Relaxed structures: ZrHf3Se8

The amount of Cl in ZrHf3Se8 was varied, by putting it in place of one Se atom (site 1 of 4) in cells of 24 and 12 atoms. In each cell the atoms and the lattice relaxed.

ZrHf3Se8 (P-4m2), relaxed in r2SCAN (VASP):
{"group": "P-4m2", "cell": {"a": 5.291, "c": 11.387}, "sites": [["Hf", "1d", 0, 0, 0.5], ["Hf", "2g", 0, 0.5, 0.2509], ["Se", "2e", 0, 0, 0.2687], ["Se", "2f", 0.5, 0.5, 0.2345], ["Se", "2g", 0, 0.5, 0.0199], ["Se", "2g", 0, 0.5, 0.4823], ["Zr", "1b", 0.5, 0.5, 0]]}

ZrHf3Se8 (P-4m2), relaxed in PBEsol (VASP):
{"group": "P-4m2", "cell": {"a": 5.259, "c": 10.934}, "sites": [["Hf", "1d", 0, 0, 0.5], ["Hf", "2g", 0, 0.5, 0.2499], ["Se", "2e", 0, 0, 0.2596], ["Se", "2f", 0.5, 0.5, 0.243], ["Se", "2g", 0, 0.5, 0.0102], ["Se", "2g", 0, 0.5, 0.4907], ["Zr", "1b", 0.5, 0.5, 0]]}

ZrHf3Se8 (P-4m2), relaxed in PBE (CP2K):
{"group": "P-4m2", "cell": {"a": 5.327, "c": 11.356}, "sites": [["Hf", "1d", 0, 0, 0.5], ["Hf", "2g", 0, 0.5, 0.2503], ["Se", "2e", 0, 0, 0.2666], ["Se", "2f", 0.5, 0.5, 0.2365], ["Se", "2g", 0, 0.5, 0.0173], ["Se", "2g", 0, 0.5, 0.4838], ["Zr", "1b", 0.5, 0.5, 0]]}

Cl substituting for Se (site 1 of 4) in ZrHf3Se8 (P-4m2), 6.25% Cl, relaxed in r2SCAN (VASP):
24
Lattice="-5.2843 0 -5.2545 5.2843 0 -5.2545 0 -11.3152 5.2545" pbc="T T T"
Se 0 -8.306 -5.255
Hf 0 -5.671 -5.255
Se 0 -3.022 -5.255
Hf 2.642 -2.888 -5.334
Se -2.642 -0.272 -5.267
Hf -2.642 -2.888 -5.175
Se 2.642 -0.272 -5.242
Se 2.642 -5.47 -5.012
Se -0.007 -11.174 -2.627
Zr 2.642 -11.183 -2.627
Zr -2.642 -11.107 -2.627
Se -2.642 -8.552 -2.627
Hf 0.006 -8.551 -2.627
Se 2.642 -8.551 -2.627
Se -5.107 -5.884 -2.627
Se -0.177 -5.884 -2.627
Se -2.642 -2.676 -2.627
Cl 2.642 -2.55 -2.627
Se 2.642 -5.47 -0.243
Se 0 -8.306 0
Hf 0 -5.671 0
Se 0 -3.022 0
Se 0.007 -11.174 2.627
Hf -0.006 -8.551 2.627

Cl substituting for Se (site 1 of 4) in ZrHf3Se8 (P-4m2), 6.25% Cl, relaxed in PBEsol (VASP):
24
Lattice="-5.2447 0 -5.2293 5.2447 0 -5.2293 0 -10.9011 5.2293" pbc="T T T"
Hf 2.622 -2.792 -5.298
Se 0 -8.085 -5.229
Hf 0 -5.459 -5.229
Hf -2.622 -2.792 -5.161
Se 0 -2.815 -5.229
Se -2.622 -0.18 -5.237
Se 2.622 -0.18 -5.221
Se 2.622 -5.368 -4.983
Se -0.008 -10.851 -2.615
Zr 2.622 -10.783 -2.615
Zr -2.622 -10.716 -2.615
Se -2.622 -8.159 -2.615
Hf 0.002 -8.234 -2.615
Se 2.622 -8.158 -2.615
Se -5.072 -5.577 -2.615
Se -0.173 -5.577 -2.615
Se -2.622 -2.658 -2.615
Cl 2.622 -2.519 -2.615
Se 2.622 -5.368 -0.246
Se 0 -8.085 0
Hf 0 -5.459 0
Se 0 -2.815 0
Se 0.008 -10.851 2.615
Hf -0.002 -8.234 2.615

Cl substituting for Se (site 1 of 4) in ZrHf3Se8 (P-4m2), 6.25% Cl, relaxed in PBE (CP2K):
24
Lattice="-5.3149 0 -5.2885 5.3149 0 -5.2885 0 -11.3258 5.2885" pbc="T T T"
Hf 2.657 -2.899 -5.367
Se 0 -8.328 -5.289
Hf 0 -5.676 -5.289
Se 0 -3.012 -5.289
Se -2.657 -0.265 -5.301
Se 2.657 -0.265 -5.277
Hf -2.657 -2.899 -5.21
Se 2.657 -5.492 -5.02
Se -0.008 -11.201 -2.644
Zr 2.657 -11.185 -2.644
Zr -2.657 -11.103 -2.644
Hf 0.003 -8.564 -2.644
Se -2.657 -8.533 -2.644
Se 2.657 -8.539 -2.644
Se -5.126 -5.878 -2.644
Se -0.189 -5.878 -2.644
Se -2.657 -2.69 -2.644
Cl 2.657 -2.552 -2.644
Se 2.657 -5.492 -0.269
Se 0 -8.328 0
Hf 0 -5.676 0
Se 0 -3.012 0
Se 0.008 -11.201 2.644
Hf -0.003 -8.564 2.644

Cl substituting for Se (site 1 of 4) in ZrHf3Se8 (P-4m2), 12.5% Cl, relaxed in r2SCAN (VASP):
12
Lattice="0 0 5.1977 -5.2734 0 0 0 -11.3208 0" pbc="T T T"
Se 0 -8.269 0
Se -2.637 -5.571 0
Hf 0 -5.601 0
Hf -2.637 -3.002 0
Se 0 -2.951 0
Se -2.637 -0.361 0
Se 0 -11.193 2.599
Zr -2.637 -11.044 2.599
Hf 0 -8.582 2.599
Se -2.637 -8.486 2.599
Se 0 -5.859 2.599
Cl -2.637 -2.667 2.599

Cl substituting for Se (site 1 of 4) in ZrHf3Se8 (P-4m2), 12.5% Cl, relaxed in PBEsol (VASP):
12
Lattice="0 0 5.178 -5.2293 0 0 0 -10.9403 0" pbc="T T T"
Se 0 -8.075 0
Se -2.615 -5.486 0
Hf 0 -5.413 0
Hf -2.615 -2.921 0
Se 0 -2.772 0
Se -2.615 -0.285 0
Se 0 -10.887 2.589
Zr -2.615 -10.689 2.589
Hf 0 -8.278 2.589
Se -2.615 -8.129 2.589
Se 0 -5.577 2.589
Cl -2.615 -2.6 2.589

Cl substituting for Se (site 1 of 4) in ZrHf3Se8 (P-4m2), 12.5% Cl, relaxed in PBE (CP2K):
12
Lattice="0 0 5.2243 -5.302 0 0 0 -11.3834 0" pbc="T T T"
Se 0 -8.311 0
Se -2.651 -5.624 0
Hf 0 -5.618 0
Hf -2.651 -3.043 0
Se 0 -2.958 0
Se -2.651 -0.378 0
Se 0 -11.252 2.612
Zr -2.651 -11.088 2.612
Hf 0 -8.627 2.612
Se -2.651 -8.517 2.612
Se 0 -5.886 2.612
Cl -2.651 -2.69 2.612
